Relaxed structures: TaW3Mo2

Shear strain was applied to TaW3Mo2 between [100] and [001]. The strain is the decrease of the right angle between them, in hundredths of a radian. Indices refer to the conventional cell of the ordered crystal (Amm2). Only the atoms relaxed in the strained cells.

TaW3Mo2 (Amm2), +2.25% shear strain between [100] and [001], relaxed in r2SCAN (VASP):
{"group": "Cm", "cell": {"a": 13.492, "b": 4.515, "c": 3.186, "beta": 91.29}, "sites": [["Mo", "2a", 0.0003, 0, 0.9994], ["Mo", "2a", 0.0022, 0.5, 0.4999], ["Ta", "2a", 0.3337, 0, 0.0004], ["W", "2a", 0.1641, 0, 0.4997], ["W", "2a", 0.1663, 0.5, 0.0002], ["W", "2a", 0.3334, 0.5, 0.5003]]}

TaW3Mo2 (Amm2), +2.25% shear strain between [100] and [001], relaxed in PBEsol (GPAW):
{"group": "Cm", "cell": {"a": 13.395, "b": 4.485, "c": 3.166, "beta": 91.29}, "sites": [["Mo", "2a", 0.0003, 0, 0.9994], ["Mo", "2a", 0.002, 0.5, 0.4999], ["Ta", "2a", 0.3339, 0, 0.0004], ["W", "2a", 0.1642, 0, 0.4997], ["W", "2a", 0.1661, 0.5, 0.0002], ["W", "2a", 0.3335, 0.5, 0.5004]]}

TaW3Mo2 (Amm2), +4.5% shear strain between [100] and [001], relaxed in r2SCAN (VASP):
{"group": "Cm", "cell": {"a": 13.495, "b": 4.515, "c": 3.187, "beta": 92.58}, "sites": [["Mo", "2a", 0.0003, 0, 0.9988], ["Mo", "2a", 0.0022, 0.5, 0.4997], ["Ta", "2a", 0.3337, 0, 0.0009], ["W", "2a", 0.1642, 0, 0.4994], ["W", "2a", 0.1663, 0.5, 0.0004], ["W", "2a", 0.3334, 0.5, 0.5007]]}

TaW3Mo2 (Amm2), +4.5% shear strain between [100] and [001], relaxed in PBEsol (GPAW):
{"group": "Cm", "cell": {"a": 13.397, "b": 4.485, "c": 3.167, "beta": 92.58}, "sites": [["Mo", "2a", 0.0003, 0, 0.9988], ["Mo", "2a", 0.002, 0.5, 0.4998], ["Ta", "2a", 0.3339, 0, 0.0009], ["W", "2a", 0.1642, 0, 0.4994], ["W", "2a", 0.1661, 0.5, 0.0004], ["W", "2a", 0.3335, 0.5, 0.5008]]}

TaW3Mo2 (Amm2), +6.75% shear strain between [100] and [001], relaxed in r2SCAN (VASP):
{"group": "Cm", "cell": {"a": 13.499, "b": 4.515, "c": 3.188, "beta": 93.87}, "sites": [["Mo", "2a", 0.0002, 0, 0.9982], ["Mo", "2a", 0.0021, 0.5, 0.4997], ["Ta", "2a", 0.3337, 0, 0.0014], ["W", "2a", 0.1642, 0, 0.499], ["W", "2a", 0.1663, 0.5, 0.0004], ["W", "2a", 0.3334, 0.5, 0.5012]]}

TaW3Mo2 (Amm2), +6.75% shear strain between [100] and [001], relaxed in PBEsol (GPAW):
{"group": "Cm", "cell": {"a": 13.401, "b": 4.485, "c": 3.168, "beta": 93.87}, "sites": [["Mo", "2a", 0.0003, 0, 0.9981], ["Mo", "2a", 0.002, 0.5, 0.4996], ["Ta", "2a", 0.3339, 0, 0.0014], ["W", "2a", 0.1642, 0, 0.4991], ["W", "2a", 0.1661, 0.5, 0.0005], ["W", "2a", 0.3335, 0.5, 0.5012]]}
